Relaxed structures: NdPdGe2

In NdPdGe2, a fraction x of the Ge atoms was replaced by Pb. Every composition used one cell of 8 atoms with 4 of these sites, and the atoms and the lattice relaxed.

NdPdGe2 (Cmcm), spin-polarized, relaxed in PBEsol (VASP):
{"group": "Cmcm", "cell": {"a": 4.252, "b": 17.343, "c": 4.33}, "sites": [["Ge", "4c", 0, 0.2516, 0.25], ["Ge", "4c", 0, 0.4639, 0.75], ["Nd", "4c", 0, 0.1073, 0.75], ["Pd", "4c", 0, 0.3241, 0.75]]}
